Relaxed structures: Hg2SiSeS3

In Hg2SiSeS3, every Hg atom was replaced by Mg, Cu, Zn or Cd. Each began in the structure of Hg2SiSeS3, and the atoms and the lattice relaxed within its symmetry.

Hg2SiSeS3 (P1), relaxed in HSE06:
7
Lattice="-2.7937 2.7363 5.5982 2.7307 -2.832 5.6145 2.7658 2.8041 -5.646" pbc="T T T"
S 1.663 1.431 -1.365
Si 2.704 2.777 -0.079
Hg 5.472 -0.027 -0.025
S 1.412 3.843 1.244
Hg 2.743 -0.071 2.79
S 1.03 1.233 4.232
Se 1.344 -1.078 7.053

Mg2SiSeS3 (P1), relaxed in PBEsol:
7
Lattice="-2.6847 2.6801 5.4249 2.6734 -2.7659 5.4616 2.6673 2.7483 -5.4675" pbc="T T T"
S 1.565 1.413 -1.352
Si 2.637 2.726 -0.042
S 1.354 3.845 1.254
Mg 2.642 -0.084 2.742
S 1.08 1.242 4.092
Mg 2.674 2.643 5.376
Se 1.346 -1.122 6.88

Mg2SiSeS3 (P1), relaxed in HSE06:
7
Lattice="-2.7098 2.6922 5.5298 2.6924 -2.7854 5.5675 2.6839 2.7595 -5.5766" pbc="T T T"
S 1.534 1.454 -1.342
Si 2.651 2.735 -0.048
S 1.399 3.893 1.234
Mg 2.657 -0.09 2.797
S 1.119 1.205 4.208
Mg -2.69 2.672 5.493
Se 1.312 -1.167 6.97

Cu2SiSeS3 (P1), relaxed in PBEsol:
7
Lattice="-2.533 2.5481 5.2011 2.4749 -2.6055 5.2002 2.462 2.5335 -5.2308" pbc="T T T"
S 1.315 1.238 -1.351
S 1.133 3.677 1.244
Cu 2.386 -0.105 2.647
S 1.082 1.258 3.852
Si -0.046 0.007 5.169
Cu -2.493 2.529 5.166
Se 1.323 -1.182 6.602

Zn2SiSeS3 (P1), relaxed in PBEsol:
7
Lattice="-2.612 2.5702 5.2745 2.5786 -2.6488 5.297 2.5851 2.622 -5.3141" pbc="T T T"
S 1.434 1.304 -1.353
Si 2.544 2.603 -0.051
Zn -0.012 5.173 -0.067
S 1.27 3.732 1.252
Zn 2.548 -0.072 2.659
S 1.1 1.23 3.934
Se 1.333 -1.141 6.706

Zn2SiSeS3 (P1), relaxed in HSE06:
7
Lattice="-2.6473 2.6043 5.3711 2.6121 -2.6881 5.3954 2.6181 2.659 -5.4134" pbc="T T T"
S 1.442 1.36 -1.341
Si 2.576 2.638 -0.055
Zn -0.015 5.245 -0.066
S 1.324 3.793 1.236
Zn 2.582 -0.076 2.708
S 1.124 1.206 4.043
Se 1.31 -1.172 6.792

Cd2SiSeS3 (P1), relaxed in PBEsol:
7
Lattice="-2.7384 2.7016 5.4569 2.7036 -2.7892 5.4828 2.7161 2.7668 -5.5001" pbc="T T T"
S 1.654 1.39 -1.371
Si 2.673 2.741 -0.057
S 1.356 3.79 1.266
Cd 2.69 -0.072 2.741
S 1.014 1.268 4.096
Cd 2.682 2.669 5.418
Se 1.376 -1.058 6.922

Cd2SiSeS3 (P1), relaxed in HSE06:
7
Lattice="-2.7755 2.735 5.5976 2.7384 -2.8303 5.6266 2.7482 2.8031 -5.6452" pbc="T T T"
S 1.642 1.454 -1.361
Si 2.703 2.775 -0.062
S 1.419 3.867 1.246
Cd 2.725 -0.078 2.814
S 1.056 1.23 4.25
Cd 2.711 2.698 5.563
Se 1.342 -1.105 7.052

Cd2SiSeS3 (P1), held on the lattice of Hg2SiSeS3, relaxed in r2SCAN:
7
Lattice="-2.789 2.7455 5.5263 2.7415 -2.8279 5.5434 2.766 2.8049 -5.5667" pbc="T T T"
S 1.664 1.448 -1.355
Si 2.716 2.785 -0.061
S 1.417 3.865 1.249
Cd 2.729 -0.071 2.772
S 1.045 1.252 4.175
Cd 2.718 2.713 5.484
Se 1.35 -1.093 6.969

Cd2SiSeS3 (P1), held on the lattice of Hg2SiSeS3, relaxed in PBEsol:
7
Lattice="-2.7572 2.7071 5.461 2.7003 -2.796 5.4767 2.7329 2.7716 -5.5048" pbc="T T T"
S 1.654 1.393 -1.372
Si 2.68 2.745 -0.063
S 1.362 3.798 1.258
Cd 2.691 -0.069 2.736
S 1.008 1.264 4.093
Cd 2.675 2.674 5.413
Se 1.365 -1.064 6.919

Cd2SiSeS3 (P1), held on the lattice of Hg2SiSeS3, relaxed in HSE06:
7
Lattice="-2.7935 2.7363 5.5991 2.7312 -2.8318 5.6155 2.7655 2.8036 -5.6467" pbc="T T T"
S 1.644 1.452 -1.362
Si 2.709 2.775 -0.069
S 1.423 3.868 1.238
Cd 2.723 -0.075 2.805
S 1.047 1.227 4.242
Cd 2.7 2.701 5.552
Se 1.331 -1.107 7.046
